Relaxed structures: Mg2Cd3Te5

One point defect at a time was put into Mg2Cd3Te5: Te vacancy (site 2 of 5); Te vacancy (site 3 of 5); Mg interstitial. The perfect cell has 30 atoms. Its lattice was held, and the atoms relaxed.

Mg2Cd3Te5 (Cm), relaxed in r2SCAN (VASP):
{"group": "Cm", "cell": {"a": 7.989, "b": 4.613, "c": 18.988, "beta": 98.06}, "sites": [["Cd", "2a", 0.0991, 0.5, 0.7972], ["Cd", "2a", 0.4006, 0, 0.2019], ["Cd", "2a", 0.4999, 0.5, 0.9998], ["Mg", "2a", 0.1997, 0, 0.599], ["Mg", "2a", 0.3007, 0.5, 0.4024], ["Te", "2a", 0.0487, 0.5, 0.6459], ["Te", "2a", 0.1499, 0, 0.45], ["Te", "2a", 0.2512, 0.5, 0.2538], ["Te", "2a", 0.3504, 0, 0.0511], ["Te", "2a", 0.4497, 0.5, 0.8488]]}

Mg2Cd3Te5 (Cm), relaxed in PBE (VASP):
{"group": "Cm", "cell": {"a": 8.058, "b": 4.652, "c": 19.143, "beta": 98.07}, "sites": [["Cd", "2a", 0.0992, 0.5, 0.7969], ["Cd", "2a", 0.4005, 0, 0.2022], ["Cd", "2a", 0.4999, 0.5, 0.9998], ["Mg", "2a", 0.1997, 0, 0.5988], ["Mg", "2a", 0.3008, 0.5, 0.4026], ["Te", "2a", 0.0486, 0.5, 0.6456], ["Te", "2a", 0.1499, 0, 0.45], ["Te", "2a", 0.2512, 0.5, 0.254], ["Te", "2a", 0.3504, 0, 0.0512], ["Te", "2a", 0.4498, 0.5, 0.8487]]}

A neutral Te vacancy (site 2 of 5) in Mg2Cd3Te5 (Cm), 30-atom cell, relaxed in r2SCAN (VASP):
29
Lattice="-6.919 3.9947 0 0 7.9894 0 -2.3063 -1.3316 -18.8004" pbc="T T T"
Te -2.214 1.333 -17.877
Te -4.564 5.23 -17.895
Te -6.885 9.295 -17.89
Cd -4.612 5.313 -15.051
Cd -2.318 1.353 -15.024
Cd -6.919 9.307 -15.044
Te -6.933 3.994 -14.013
Te -2.308 4.015 -13.954
Te -4.622 7.973 -13.981
Mg -7.019 4.05 -11.22
Mg -4.706 7.964 -11.158
Mg -2.335 4.093 -11.134
Te -4.671 2.693 -10.323
Te -7.035 6.658 -10.125
Te -2.368 6.765 -10.115
Mg -5.065 2.919 -7.619
Mg -7.107 6.568 -7.264
Mg -2.325 6.886 -7.25
Te -4.649 5.409 -6.529
Te -7.016 9.31 -6.527
Cd -2.05 1.174 -4.89
Cd -4.498 5.246 -3.585
Cd -6.796 9.253 -3.582
Te -2.185 3.707 -3.025
Te -4.31 8.018 -3.016
Te -6.947 4.006 -2.917
Cd -2.242 3.876 -0.168
Cd -4.49 7.98 -0.158
Cd -6.911 3.99 -0.07

A neutral Te vacancy (site 2 of 5) in Mg2Cd3Te5 (Cm), 30-atom cell, relaxed in PBE (VASP):
29
Lattice="-6.9787 4.0292 0 0 8.0583 0 -2.3262 -1.3431 -18.954" pbc="T T T"
Te -2.216 1.371 -18.018
Te -4.595 5.322 -18.027
Te -6.937 9.401 -18.026
Cd -4.655 5.374 -15.163
Cd -6.975 9.388 -15.162
Cd -2.332 1.361 -15.148
Te -6.991 4.03 -14.128
Te -2.33 4.045 -14.085
Te -4.663 8.05 -14.085
Mg -7.07 4.078 -11.32
Mg -2.355 4.064 -11.259
Mg -4.796 8.004 -11.247
Te -4.722 2.687 -10.418
Te -2.402 6.775 -10.293
Te -7.116 6.681 -10.172
Mg -5.157 2.948 -7.707
Mg -2.369 6.633 -7.48
Mg -7.259 6.561 -7.257
Te -4.727 5.426 -6.561
Te -7.06 9.357 -6.565
Cd -1.986 1.319 -4.943
Cd -4.512 5.346 -3.572
Cd -6.839 9.384 -3.573
Te -4.317 8.149 -3.056
Te -2.185 3.809 -2.992
Te -6.986 4.093 -2.929
Cd -4.515 8.084 -0.172
Cd -2.249 3.954 -0.121
Cd -6.956 4.055 -0.063

A neutral Te vacancy (site 3 of 5) in Mg2Cd3Te5 (Cm), 30-atom cell, relaxed in r2SCAN (VASP):
29
Lattice="-6.919 3.9947 0 0 7.9894 0 -2.3063 -1.3316 -18.8004" pbc="T T T"
Cd -2.307 -1.318 -18.771
Te -2.325 1.351 -17.755
Te -4.633 5.329 -17.836
Te -6.924 9.316 -17.755
Cd -4.545 5.38 -14.999
Cd -2.323 1.421 -14.886
Cd -6.862 9.283 -14.886
Te -6.893 4.024 -14.02
Te -2.293 4.086 -13.835
Te -4.54 7.977 -13.835
Mg -6.588 4.2 -11.296
Mg -2.384 4.429 -10.973
Mg -4.288 7.726 -10.973
Te -4.526 2.611 -10.325
Te -6.933 6.78 -10.325
Mg -2.495 6.563 -8.02
Mg -4.724 2.616 -7.523
Mg -7.027 6.607 -7.523
Te -2.417 1.183 -6.767
Te -7.116 9.321 -6.767
Te -4.684 5.299 -6.698
Cd -2.374 1.25 -3.896
Cd -7.036 9.324 -3.896
Cd -4.658 5.315 -3.839
Te -2.37 3.931 -2.868
Te -4.712 7.987 -2.868
Te -6.972 3.978 -2.837
Cd -2.323 3.976 -0.011
Cd -4.65 8.006 -0.011

A neutral Te vacancy (site 3 of 5) in Mg2Cd3Te5 (Cm), 30-atom cell, relaxed in PBE (VASP):
29
Lattice="-6.9787 4.0292 0 0 8.0583 0 -2.3262 -1.3431 -18.954" pbc="T T T"
Cd -2.325 -1.328 -18.928
Te -4.67 5.376 -17.986
Te -2.345 1.363 -17.893
Te -6.984 9.397 -17.893
Cd -4.573 5.432 -15.127
Cd -2.345 1.44 -14.992
Cd -6.917 9.358 -14.992
Te -6.942 4.064 -14.145
Te -2.312 4.129 -13.931
Te -4.572 8.042 -13.931
Mg -6.528 4.304 -11.427
Mg -2.432 4.493 -11.04
Mg -4.316 7.757 -11.04
Te -4.549 2.619 -10.409
Te -6.997 6.86 -10.409
Mg -2.544 6.604 -8.081
Mg -4.781 2.63 -7.592
Mg -7.104 6.653 -7.592
Te -2.455 1.182 -6.836
Te -4.746 5.333 -6.757
Te -7.194 9.392 -6.836
Cd -2.401 1.259 -3.935
Cd -4.703 5.358 -3.872
Cd -7.101 9.4 -3.935
Te -7.038 4.009 -2.868
Te -2.395 3.962 -2.895
Te -4.757 8.054 -2.895
Cd -2.343 4.007 -0.007
Cd -4.693 8.076 -0.007

A neutral Mg interstitial in Mg2Cd3Te5 (Cm), 30-atom cell, relaxed in r2SCAN (VASP):
31
Lattice="-6.919 3.9947 0 0 7.9894 0 -2.3063 -1.3316 -18.8004" pbc="T T T"
Cd -4.573 2.941 -18.701
Cd -6.962 6.938 -18.705
Te -2.306 1.5 -17.833
Te -6.91 1.629 -17.814
Te -4.621 5.628 -17.826
Cd -2.307 1.411 -15.008
Cd -4.62 5.443 -15.014
Cd -6.91 9.423 -14.999
Te -6.914 4.091 -14.052
Te -2.315 4.083 -14.076
Te -4.607 8.087 -14.026
Mg -6.919 3.956 -11.291
Mg -2.337 3.961 -11.3
Mg -4.583 7.958 -11.258
Te -6.924 6.632 -10.471
Te -4.639 2.618 -10.375
Te -2.276 6.601 -10.379
Mg -6.922 6.56 -7.72
Mg -4.694 2.436 -7.59
Mg -2.222 6.425 -7.593
Te -2.313 1.169 -6.896
Te -4.607 5.168 -6.895
Te -6.918 9.062 -6.484
Cd -2.557 1.379 -4.12
Cd -4.363 5.374 -4.119
Mg -6.92 7.522 -4.036
Te -6.919 4.629 -3.156
Te -2.451 3.908 -2.813
Te -4.47 7.903 -2.815
Cd -6.92 9.767 -1.726
Cd -6.915 4.255 -0.231

A neutral Mg interstitial in Mg2Cd3Te5 (Cm), 30-atom cell, relaxed in PBE (VASP):
31
Lattice="-6.9787 4.0292 0 0 8.0583 0 -2.3262 -1.3431 -18.954" pbc="T T T"
Cd -4.625 2.946 -18.866
Cd -7.008 6.977 -18.869
Te -2.326 1.535 -17.959
Te -6.98 1.628 -17.973
Te -4.649 5.66 -17.984
Cd -2.326 1.436 -15.105
Cd -4.659 5.495 -15.142
Cd -6.97 9.511 -15.128
Te -6.971 4.128 -14.165
Te -2.334 4.131 -14.18
Te -4.651 8.159 -14.143
Mg -6.979 3.985 -11.38
Mg -2.356 3.997 -11.383
Mg -4.627 8.024 -11.351
Te -6.985 6.684 -10.558
Te -4.677 2.637 -10.461
Te -2.299 6.66 -10.463
Mg -6.981 6.611 -7.784
Mg -4.729 2.445 -7.655
Mg -2.247 6.471 -7.657
Te -2.327 1.169 -6.954
Te -4.651 5.201 -6.955
Te -6.977 9.132 -6.553
Cd -2.569 1.391 -4.155
Cd -4.411 5.419 -4.157
Mg -6.979 7.591 -4.076
Te -6.979 4.69 -3.143
Te -2.469 3.946 -2.849
Te -4.51 7.974 -2.849
Cd -6.978 9.863 -1.75
Cd -6.975 4.327 -0.204
